Relaxed structures: BeCd4Se2Te3

In BeCd4Se2Te3, every Cd atom was replaced by Mn or Zn. Each began in the structure of BeCd4Se2Te3, and the atoms and the lattice relaxed within its symmetry.

BeCd4Se2Te3 (Cm), relaxed in HSE06 (our DFT code):
{"group": "Cm", "cell": {"a": 22.728, "b": 4.365, "c": 6.238, "beta": 105.76}, "sites": [["Be", "2a", 0.4925, 0.5, 0.0157], ["Cd", "2a", 0.0924, 0.5, 0.6113], ["Cd", "2a", 0.1996, 0, 0.2121], ["Cd", "2a", 0.3114, 0.5, 0.785], ["Cd", "2a", 0.4041, 0, 0.3864], ["Se", "2a", 0.3043, 0, 0.5347], ["Se", "2a", 0.4098, 0.5, 0.1398], ["Te", "2a", 0.0868, 0, 0.3225], ["Te", "2a", 0.2052, 0.5, 0.9379], ["Te", "2a", 0.4939, 0, 0.8046]]}

BeCd4Se2Te3 (Cm), relaxed in vdW-DF3-opt1 (Quantum ESPRESSO):
{"group": "Cm", "cell": {"a": 22.637, "b": 4.341, "c": 6.21, "beta": 105.81}, "sites": [["Be", "2a", 0.4924, 0.5, 0.0142], ["Cd", "2a", 0.0925, 0.5, 0.6134], ["Cd", "2a", 0.1991, 0, 0.213], ["Cd", "2a", 0.3119, 0.5, 0.7847], ["Cd", "2a", 0.404, 0, 0.3854], ["Se", "2a", 0.3042, 0, 0.5335], ["Se", "2a", 0.4098, 0.5, 0.1401], ["Te", "2a", 0.0867, 0, 0.323], ["Te", "2a", 0.2057, 0.5, 0.938], ["Te", "2a", 0.4936, 0, 0.8046]]}

BeCd4Se2Te3 (Cm), relaxed in r2SCAN+rVV10 (our DFT code):
{"group": "Cm", "cell": {"a": 22.619, "b": 4.336, "c": 6.203, "beta": 105.77}, "sites": [["Be", "2a", 0.4924, 0.5, 0.0149], ["Cd", "2a", 0.0928, 0.5, 0.6142], ["Cd", "2a", 0.1992, 0, 0.2135], ["Cd", "2a", 0.3119, 0.5, 0.7842], ["Cd", "2a", 0.4039, 0, 0.3849], ["Se", "2a", 0.3042, 0, 0.5334], ["Se", "2a", 0.4095, 0.5, 0.1399], ["Te", "2a", 0.0869, 0, 0.3236], ["Te", "2a", 0.2059, 0.5, 0.9383], ["Te", "2a", 0.4936, 0, 0.8031]]}

BeCd4Se2Te3 (Cm), relaxed in PBE0 (our DFT code):
{"group": "Cm", "cell": {"a": 22.713, "b": 4.359, "c": 6.235, "beta": 105.76}, "sites": [["Be", "2a", 0.4925, 0.5, 0.0156], ["Cd", "2a", 0.0924, 0.5, 0.6115], ["Cd", "2a", 0.1996, 0, 0.2123], ["Cd", "2a", 0.3114, 0.5, 0.7851], ["Cd", "2a", 0.4041, 0, 0.3863], ["Se", "2a", 0.3043, 0, 0.5347], ["Se", "2a", 0.4097, 0.5, 0.1398], ["Te", "2a", 0.0869, 0, 0.3226], ["Te", "2a", 0.2052, 0.5, 0.9379], ["Te", "2a", 0.4939, 0, 0.8042]]}

BeMn4Se2Te3 (Cm), spin-polarized, not the ground state, relaxed in PBEsol (our DFT code):
{"group": "Cm", "cell": {"a": 21.85, "b": 4.146, "c": 5.995, "beta": 105.76}, "sites": [["Be", "2a", 0.4916, 0.5, 0.0104], ["Mn", "2a", 0.0946, 0.5, 0.6152], ["Mn", "2a", 0.2022, 0, 0.2218], ["Mn", "2a", 0.3122, 0.5, 0.7869], ["Mn", "2a", 0.3998, 0, 0.3784], ["Se", "2a", 0.3043, 0, 0.5397], ["Se", "2a", 0.4061, 0.5, 0.1434], ["Te", "2a", 0.0898, 0, 0.3281], ["Te", "2a", 0.2064, 0.5, 0.9412], ["Te", "2a", 0.4929, 0, 0.7849]]}

BeMn4Se2Te3 (Cm), spin-polarized, not the ground state, relaxed in r2SCAN (our DFT code):
{"group": "Cm", "cell": {"a": 22.2, "b": 4.243, "c": 6.074, "beta": 105.66}, "sites": [["Be", "2a", 0.4918, 0.5, 0.0125], ["Mn", "2a", 0.0943, 0.5, 0.6139], ["Mn", "2a", 0.2021, 0, 0.2199], ["Mn", "2a", 0.3119, 0.5, 0.7855], ["Mn", "2a", 0.4005, 0, 0.379], ["Se", "2a", 0.3045, 0, 0.5395], ["Se", "2a", 0.4064, 0.5, 0.1424], ["Te", "2a", 0.0893, 0, 0.3278], ["Te", "2a", 0.2063, 0.5, 0.9414], ["Te", "2a", 0.493, 0, 0.7881]]}

BeMn4Se2Te3 (Cm), spin-polarized, not the ground state, relaxed in r2SCAN+rVV10 (our DFT code):
{"group": "Cm", "cell": {"a": 22.107, "b": 4.219, "c": 6.045, "beta": 105.65}, "sites": [["Be", "2a", 0.4918, 0.5, 0.0119], ["Mn", "2a", 0.0944, 0.5, 0.6149], ["Mn", "2a", 0.2019, 0, 0.2205], ["Mn", "2a", 0.3121, 0.5, 0.7856], ["Mn", "2a", 0.4003, 0, 0.3785], ["Se", "2a", 0.3045, 0, 0.5392], ["Se", "2a", 0.4064, 0.5, 0.1427], ["Te", "2a", 0.0892, 0, 0.3277], ["Te", "2a", 0.2065, 0.5, 0.9413], ["Te", "2a", 0.4928, 0, 0.7877]]}

BeZn4Se2Te3 (Cm), relaxed in PBEsol (our DFT code):
{"group": "Cm", "cell": {"a": 21.284, "b": 4.103, "c": 5.795, "beta": 105.69}, "sites": [["Be", "2a", 0.4924, 0.5, 0.0096], ["Se", "2a", 0.3038, 0, 0.5439], ["Se", "2a", 0.4037, 0.5, 0.1427], ["Te", "2a", 0.0929, 0, 0.3358], ["Te", "2a", 0.2057, 0.5, 0.9474], ["Te", "2a", 0.4941, 0, 0.7769], ["Zn", "2a", 0.0963, 0.5, 0.612], ["Zn", "2a", 0.2032, 0, 0.217], ["Zn", "2a", 0.3092, 0.5, 0.7858], ["Zn", "2a", 0.3987, 0, 0.3788]]}

BeZn4Se2Te3 (Cm), relaxed in vdW-DF3-opt1 (Quantum ESPRESSO):
{"group": "Cm", "cell": {"a": 21.352, "b": 4.115, "c": 5.812, "beta": 105.7}, "sites": [["Be", "2a", 0.4923, 0.5, 0.0095], ["Se", "2a", 0.3039, 0, 0.5438], ["Se", "2a", 0.4037, 0.5, 0.1428], ["Te", "2a", 0.0928, 0, 0.3357], ["Te", "2a", 0.2059, 0.5, 0.9475], ["Te", "2a", 0.494, 0, 0.7768], ["Zn", "2a", 0.0964, 0.5, 0.6125], ["Zn", "2a", 0.2031, 0, 0.2174], ["Zn", "2a", 0.3094, 0.5, 0.7855], ["Zn", "2a", 0.3986, 0, 0.3784]]}

BeZn4Se2Te3 (Cm), relaxed in r2SCAN+rVV10 (our DFT code):
{"group": "Cm", "cell": {"a": 21.345, "b": 4.114, "c": 5.809, "beta": 105.68}, "sites": [["Be", "2a", 0.4923, 0.5, 0.0099], ["Se", "2a", 0.3038, 0, 0.5441], ["Se", "2a", 0.4035, 0.5, 0.1426], ["Te", "2a", 0.0931, 0, 0.3365], ["Te", "2a", 0.2058, 0.5, 0.9479], ["Te", "2a", 0.4941, 0, 0.7754], ["Zn", "2a", 0.0966, 0.5, 0.6125], ["Zn", "2a", 0.2033, 0, 0.2174], ["Zn", "2a", 0.3091, 0.5, 0.7854], ["Zn", "2a", 0.3985, 0, 0.3784]]}

BeZn4Se2Te3 (Cm), relaxed in PBE0 (our DFT code):
{"group": "Cm", "cell": {"a": 21.497, "b": 4.141, "c": 5.86, "beta": 105.7}, "sites": [["Be", "2a", 0.4924, 0.5, 0.0104], ["Se", "2a", 0.3039, 0, 0.5435], ["Se", "2a", 0.4041, 0.5, 0.1422], ["Te", "2a", 0.0925, 0, 0.335], ["Te", "2a", 0.2055, 0.5, 0.9469], ["Te", "2a", 0.4942, 0, 0.7785], ["Zn", "2a", 0.0961, 0.5, 0.6113], ["Zn", "2a", 0.2031, 0, 0.2164], ["Zn", "2a", 0.3092, 0.5, 0.786], ["Zn", "2a", 0.399, 0, 0.3798]]}

BeMn4Se2Te3 (Cm), held on the lattice of BeCd4Se2Te3, spin-polarized, relaxed in HSE06 (our DFT code):
{"group": "Cm", "cell": {"a": 22.728, "b": 4.365, "c": 6.238, "beta": 105.75}, "sites": [["Be", "2a", 0.4919, 0.5, 0.0156], ["Mn", "2a", 0.0936, 0.5, 0.6106], ["Mn", "2a", 0.2024, 0, 0.216], ["Mn", "2a", 0.3113, 0.5, 0.7845], ["Mn", "2a", 0.4012, 0, 0.3813], ["Se", "2a", 0.3046, 0, 0.5394], ["Se", "2a", 0.407, 0.5, 0.141], ["Te", "2a", 0.089, 0, 0.3274], ["Te", "2a", 0.2056, 0.5, 0.9416], ["Te", "2a", 0.4934, 0, 0.7926]]}

BeMn4Se2Te3 (Cm), held on the lattice of BeCd4Se2Te3, spin-polarized, relaxed in PBEsol (our DFT code):
{"group": "Cm", "cell": {"a": 22.505, "b": 4.323, "c": 6.174, "beta": 105.78}, "sites": [["Be", "2a", 0.4917, 0.5, 0.0135], ["Mn", "2a", 0.0942, 0.5, 0.6104], ["Mn", "2a", 0.2031, 0, 0.2183], ["Mn", "2a", 0.3111, 0.5, 0.7856], ["Mn", "2a", 0.4002, 0, 0.3795], ["Se", "2a", 0.3047, 0, 0.5415], ["Se", "2a", 0.4058, 0.5, 0.142], ["Te", "2a", 0.0903, 0, 0.3305], ["Te", "2a", 0.2055, 0.5, 0.9431], ["Te", "2a", 0.4934, 0, 0.7856]]}

BeMn4Se2Te3 (Cm), held on the lattice of BeCd4Se2Te3, spin-polarized, relaxed in r2SCAN (our DFT code):
{"group": "Cm", "cell": {"a": 22.732, "b": 4.365, "c": 6.234, "beta": 105.75}, "sites": [["Be", "2a", 0.4917, 0.5, 0.0152], ["Mn", "2a", 0.094, 0.5, 0.6107], ["Mn", "2a", 0.2028, 0, 0.2172], ["Mn", "2a", 0.3111, 0.5, 0.7848], ["Mn", "2a", 0.4006, 0, 0.3805], ["Se", "2a", 0.3046, 0, 0.5404], ["Se", "2a", 0.4063, 0.5, 0.1411], ["Te", "2a", 0.0898, 0, 0.3294], ["Te", "2a", 0.2057, 0.5, 0.9427], ["Te", "2a", 0.4934, 0, 0.788]]}

BeMn4Se2Te3 (Cm), held on the lattice of BeCd4Se2Te3, spin-polarized, relaxed in r2SCAN+rVV10 (our DFT code):
{"group": "Cm", "cell": {"a": 22.619, "b": 4.337, "c": 6.201, "beta": 105.76}, "sites": [["Be", "2a", 0.4917, 0.5, 0.0144], ["Mn", "2a", 0.0941, 0.5, 0.6117], ["Mn", "2a", 0.2027, 0, 0.2181], ["Mn", "2a", 0.3112, 0.5, 0.7849], ["Mn", "2a", 0.4004, 0, 0.3797], ["Se", "2a", 0.3046, 0, 0.5403], ["Se", "2a", 0.4062, 0.5, 0.1415], ["Te", "2a", 0.0898, 0, 0.3292], ["Te", "2a", 0.2059, 0.5, 0.9426], ["Te", "2a", 0.4933, 0, 0.7877]]}
